Relaxed structures: K2Li2SeTe

In K2Li2SeTe, a fraction x of the Se atoms was replaced by S. Every composition used one cell of 12 atoms with 2 of these sites, and the atoms and the lattice relaxed.

K2Li2SeTe (P4mm), relaxed in WC (GPAW):
{"group": "P4mm", "cell": {"a": 4.619, "c": 7.467}, "sites": [["K", "1a", 0, 0, 0.0002], ["K", "1b", 0.5, 0.5, 0.3209], ["Li", "2c", 0, 0.5, 0.6824], ["Se", "1b", 0.5, 0.5, 0.8659], ["Te", "1a", 0, 0, 0.4703]]}

K2Li2SeTe (P4mm), relaxed in HSEsol+SOC (our DFT code):
{"group": "P4mm", "cell": {"a": 4.611, "c": 7.431}, "sites": [["K", "1a", 0, 0, 0.999], ["K", "1b", 0.5, 0.5, 0.3217], ["Li", "2c", 0, 0.5, 0.6825], ["Se", "1b", 0.5, 0.5, 0.8641], ["Te", "1a", 0, 0, 0.4722]]}

K2Li2SeTe (P4mm), relaxed in BLYP+D3(BJ) (SIESTA):
{"group": "P4mm", "cell": {"a": 4.525, "c": 7.275}, "sites": [["K", "1a", 0, 0, 0.3172], ["K", "1b", 0.5, 0.5, 0.001], ["Li", "2c", 0, 0.5, 0.6829], ["Se", "1a", 0, 0, 0.867], ["Te", "1b", 0.5, 0.5, 0.4709]]}

K4Li4SeSTe2 (I4mm), relaxed in PBEsol (our DFT code):
{"group": "I4mm", "cell": {"a": 6.461, "c": 14.782}, "sites": [["K", "2a", 0, 0, 0.1599], ["K", "2a", 0, 0, 0.6581], ["K", "4b", 0, 0.5, 0.4991], ["Li", "8c", 0.2427, 0.2427, 0.343], ["S", "2a", 0, 0, 0.4282], ["Se", "2a", 0, 0, 0.9337], ["Te", "4b", 0, 0.5, 0.2359]]}

K4Li4SeSTe2 (I4mm), relaxed in r2SCAN (our DFT code):
{"group": "I4mm", "cell": {"a": 6.535, "c": 14.894}, "sites": [["K", "2a", 0, 0, 0.16], ["K", "2a", 0, 0, 0.6575], ["K", "4b", 0, 0.5, 0.4989], ["Li", "8c", 0.2428, 0.2428, 0.3429], ["S", "2a", 0, 0, 0.4281], ["Se", "2a", 0, 0, 0.9341], ["Te", "4b", 0, 0.5, 0.2363]]}

K4Li4SeSTe2 (I4mm), relaxed in WC (GPAW):
{"group": "I4mm", "cell": {"a": 6.471, "c": 14.825}, "sites": [["K", "2a", 0, 0, 0.1597], ["K", "2a", 0, 0, 0.6576], ["K", "4b", 0, 0.5, 0.4995], ["Li", "8c", 0.243, 0.243, 0.343], ["S", "2a", 0, 0, 0.429], ["Se", "2a", 0, 0, 0.9343], ["Te", "4b", 0, 0.5, 0.2352]]}

K4Li4SeSTe2 (I4mm), relaxed in HSEsol+SOC (our DFT code):
{"group": "I4mm", "cell": {"a": 6.459, "c": 14.758}, "sites": [["K", "2a", 0, 0, 0.16], ["K", "2a", 0, 0, 0.6581], ["K", "4b", 0, 0.5, 0.4989], ["Li", "8c", 0.2426, 0.2426, 0.343], ["S", "2a", 0, 0, 0.428], ["Se", "2a", 0, 0, 0.9336], ["Te", "4b", 0, 0.5, 0.2362]]}

K4Li4SeSTe2 (I4mm), relaxed in BLYP+D3(BJ) (SIESTA):
{"group": "I4mm", "cell": {"a": 6.337, "c": 14.456}, "sites": [["K", "2a", 0, 0, 0.1586], ["K", "2a", 0, 0, 0.6543], ["K", "4b", 0, 0.5, 0.4997], ["Li", "8c", 0.2436, 0.2436, 0.3434], ["S", "2a", 0, 0, 0.4305], ["Se", "2a", 0, 0, 0.9341], ["Te", "4b", 0, 0.5, 0.2358]]}

K2Li2STe (P4mm), relaxed in HSE06 (our DFT code):
{"group": "P4mm", "cell": {"a": 4.562, "c": 7.409}, "sites": [["K", "1a", 0, 0, 0.9961], ["K", "1b", 0.5, 0.5, 0.3135], ["Li", "2c", 0, 0.5, 0.6893], ["S", "1b", 0.5, 0.5, 0.8602], ["Te", "1a", 0, 0, 0.4736]]}

K2Li2STe (P4mm), relaxed in PBEsol (our DFT code):
{"group": "P4mm", "cell": {"a": 4.516, "c": 7.346}, "sites": [["K", "1a", 0, 0, 0.3124], ["K", "1b", 0.5, 0.5, 0.997], ["Li", "2c", 0, 0.5, 0.6896], ["S", "1a", 0, 0, 0.8615], ["Te", "1b", 0.5, 0.5, 0.4719]]}

K2Li2STe (P4mm), relaxed in r2SCAN (our DFT code):
{"group": "P4mm", "cell": {"a": 4.568, "c": 7.401}, "sites": [["K", "1a", 0, 0, 0.3119], ["K", "1b", 0.5, 0.5, 0.9966], ["Li", "2c", 0, 0.5, 0.6893], ["S", "1a", 0, 0, 0.8619], ["Te", "1b", 0.5, 0.5, 0.4728]]}

K2Li2STe (P4mm), relaxed in WC (GPAW):
{"group": "P4mm", "cell": {"a": 4.524, "c": 7.366}, "sites": [["K", "1a", 0, 0, 0.9977], ["K", "1b", 0.5, 0.5, 0.3118], ["Li", "2c", 0, 0.5, 0.6896], ["S", "1b", 0.5, 0.5, 0.8629], ["Te", "1a", 0, 0, 0.4705]]}

K2Li2STe (P4mm), relaxed in HSEsol+SOC (our DFT code):
{"group": "P4mm", "cell": {"a": 4.514, "c": 7.333}, "sites": [["K", "1a", 0, 0, 0.3124], ["K", "1b", 0.5, 0.5, 0.9965], ["Li", "2c", 0, 0.5, 0.6897], ["S", "1a", 0, 0, 0.8614], ["Te", "1b", 0.5, 0.5, 0.4724]]}
